Relaxed structures: Ta5NbS8

Hydrostatic pressure was applied to Ta5NbS8. The atoms and the lattice relaxed at each pressure.

Ta5NbS8 (Pm), at 1.5 GPa, relaxed in r2SCAN (VASP):
{"group": "Pm", "cell": {"a": 9.575, "b": 3.342, "c": 9.583, "beta": 119.93}, "sites": [["Nb", "1b", 0.5161, 0.5, 0.8898], ["S", "1a", 0.3328, 0, 0.6663], ["S", "1a", 0.3451, 0, 0.2853], ["S", "1a", 0.7158, 0, 0.0632], ["S", "1a", 0.9402, 0, 0.6551], ["S", "1b", 0.0601, 0.5, 0.3447], ["S", "1b", 0.2839, 0.5, 0.9405], ["S", "1b", 0.6551, 0.5, 0.7134], ["S", "1b", 0.6663, 0.5, 0.3327], ["Ta", "1a", 0.4841, 0, 0.1099], ["Ta", "1a", 0.6267, 0, 0.5139], ["Ta", "1a", 0.8886, 0, 0.3738], ["Ta", "1b", 0.1118, 0.5, 0.6258], ["Ta", "1b", 0.3734, 0.5, 0.4856]]}

Ta5NbS8 (Pm), at 1.5 GPa, relaxed in PBEsol (VASP):
{"group": "Pm", "cell": {"a": 9.485, "b": 3.307, "c": 9.485, "beta": 119.97}, "sites": [["Nb", "1a", 0.8857, 0, 0.5146], ["S", "1a", 0.3326, 0, 0.6664], ["S", "1a", 0.3442, 0, 0.0597], ["S", "1a", 0.714, 0, 0.6555], ["S", "1a", 0.9408, 0, 0.284], ["S", "1b", 0.0618, 0.5, 0.7155], ["S", "1b", 0.285, 0.5, 0.3446], ["S", "1b", 0.6557, 0.5, 0.9405], ["S", "1b", 0.6668, 0.5, 0.3332], ["Ta", "1a", 0.4867, 0, 0.3709], ["Ta", "1a", 0.6287, 0, 0.1155], ["Ta", "1b", 0.1139, 0.5, 0.4854], ["Ta", "1b", 0.3711, 0.5, 0.8849], ["Ta", "1b", 0.513, 0.5, 0.6293]]}

Ta5NbS8 (Pm), at 3 GPa, relaxed in r2SCAN (VASP):
{"group": "Pm", "cell": {"a": 9.507, "b": 3.341, "c": 9.513, "beta": 119.91}, "sites": [["Nb", "1b", 0.5159, 0.5, 0.8889], ["S", "1a", 0.3328, 0, 0.6663], ["S", "1a", 0.3431, 0, 0.2843], ["S", "1a", 0.7167, 0, 0.0621], ["S", "1a", 0.9412, 0, 0.6572], ["S", "1b", 0.0592, 0.5, 0.3427], ["S", "1b", 0.2828, 0.5, 0.9414], ["S", "1b", 0.6571, 0.5, 0.7145], ["S", "1b", 0.6663, 0.5, 0.3327], ["Ta", "1a", 0.4842, 0, 0.1106], ["Ta", "1a", 0.6273, 0, 0.5139], ["Ta", "1a", 0.8881, 0, 0.3733], ["Ta", "1b", 0.1124, 0.5, 0.6264], ["Ta", "1b", 0.3729, 0.5, 0.4857]]}

Ta5NbS8 (Pm), at 3 GPa, relaxed in PBEsol (VASP):
{"group": "Pm", "cell": {"a": 9.427, "b": 3.304, "c": 9.429, "beta": 119.96}, "sites": [["Nb", "1a", 0.8852, 0, 0.5145], ["S", "1a", 0.3326, 0, 0.6664], ["S", "1a", 0.3424, 0, 0.0591], ["S", "1a", 0.7152, 0, 0.6572], ["S", "1a", 0.9414, 0, 0.2829], ["S", "1b", 0.061, 0.5, 0.7165], ["S", "1b", 0.2839, 0.5, 0.3429], ["S", "1b", 0.6575, 0.5, 0.9412], ["S", "1b", 0.6669, 0.5, 0.3332], ["Ta", "1a", 0.4867, 0, 0.3706], ["Ta", "1a", 0.6291, 0, 0.1158], ["Ta", "1b", 0.1142, 0.5, 0.4854], ["Ta", "1b", 0.3708, 0.5, 0.8846], ["Ta", "1b", 0.513, 0.5, 0.6297]]}

Ta5NbS8 (Pm), at 4.5 GPa, relaxed in r2SCAN (VASP):
{"group": "Pm", "cell": {"a": 9.446, "b": 3.341, "c": 9.451, "beta": 119.9}, "sites": [["Nb", "1b", 0.5157, 0.5, 0.8881], ["S", "1a", 0.3328, 0, 0.6663], ["S", "1a", 0.3413, 0, 0.2834], ["S", "1a", 0.7176, 0, 0.0611], ["S", "1a", 0.9421, 0, 0.6591], ["S", "1b", 0.0583, 0.5, 0.3409], ["S", "1b", 0.2819, 0.5, 0.9423], ["S", "1b", 0.659, 0.5, 0.7156], ["S", "1b", 0.6663, 0.5, 0.3327], ["Ta", "1a", 0.4843, 0, 0.1113], ["Ta", "1a", 0.6278, 0, 0.5139], ["Ta", "1a", 0.8876, 0, 0.3729], ["Ta", "1b", 0.1129, 0.5, 0.6269], ["Ta", "1b", 0.3725, 0.5, 0.4858]]}

Ta5NbS8 (Pm), at 4.5 GPa, relaxed in PBEsol (VASP):
{"group": "Pm", "cell": {"a": 9.375, "b": 3.301, "c": 9.377, "beta": 119.95}, "sites": [["Nb", "1a", 0.8848, 0, 0.5144], ["S", "1a", 0.3326, 0, 0.6664], ["S", "1a", 0.3408, 0, 0.0585], ["S", "1a", 0.7163, 0, 0.6588], ["S", "1a", 0.942, 0, 0.2818], ["S", "1b", 0.0603, 0.5, 0.7175], ["S", "1b", 0.2829, 0.5, 0.3413], ["S", "1b", 0.6592, 0.5, 0.9418], ["S", "1b", 0.6669, 0.5, 0.3332], ["Ta", "1a", 0.4868, 0, 0.3704], ["Ta", "1a", 0.6293, 0, 0.1161], ["Ta", "1b", 0.1145, 0.5, 0.4855], ["Ta", "1b", 0.3706, 0.5, 0.8843], ["Ta", "1b", 0.5131, 0.5, 0.6299]]}
